Computed properties of Zr4GaAl3 (Pmmm)

Zr4GaAl3 was modelled from Ti4GaAl3 (Pmmm; itself made from TiAl by substitution) by replacing Ti by Zr.

How was it computed?
The geometry is from PBE (420 eV cutoff) under symmetry constraints. Values from the machine-learned potential MACE-MPA-0 and r2SCAN follow a separate relaxation.

Computing times, on virtual CPUs of a shared Intel Xeon (Granite Rapids) server
Method | k-points | One run
PBE | 13×6×5 | 65 s on 1 CPU
r2SCAN | 13×6×5 | 2 min on 1 CPU
MACE-MPA-0 | n/a | under 1 s on 1 CPU
One run is the wall time to compute the 8-atom cell from scratch, at fixed geometry with those k-points, plus any analysis of its bands, orbitals and charges, which differs between methods.

The density of states is a broadened average over interpolated bands, and can be 20% or more from the value at the Fermi level itself.

Where are the atoms?
data_Zr4GaAl3
_symmetry_space_group_name_H-M 'Pmmm'
_symmetry_Int_Tables_number 47
_cell_length_a 3.053
_cell_length_b 6.086
_cell_length_c 8.275
_cell_angle_alpha 90
_cell_angle_beta 90
_cell_angle_gamma 90
loop_
_atom_site_label
_atom_site_fract_x
_atom_site_fract_y
_atom_site_fract_z
Al1 0 0 0
Al2 0 0 0.5
Al3 0 0.5 0
Zr1 0.5 0.2506 0.2521
Ga1 0 0.5 0.5

What does the calculation predict?
Formation energy (eV/atom): PBE gives −0.464, MACE-MPA-0 gives −0.465, r2SCAN gives −0.509
Volume per atom (Å³): PBE gives 19.22, MACE-MPA-0 gives 19.18, r2SCAN gives 19.07
Bulk modulus (GPa): MACE-MPA-0 gives 108
Density of states within 0.4 eV of E_F (states/eV per atom): PBE gives 0.71, r2SCAN gives 0.64

It has no band gap in PBE, and the states at the Fermi level are mainly Zr d.

What is known of its stability?
At 0 K, MACE-MPA-0 finds no imaginary vibration in a supercell of 64 atoms.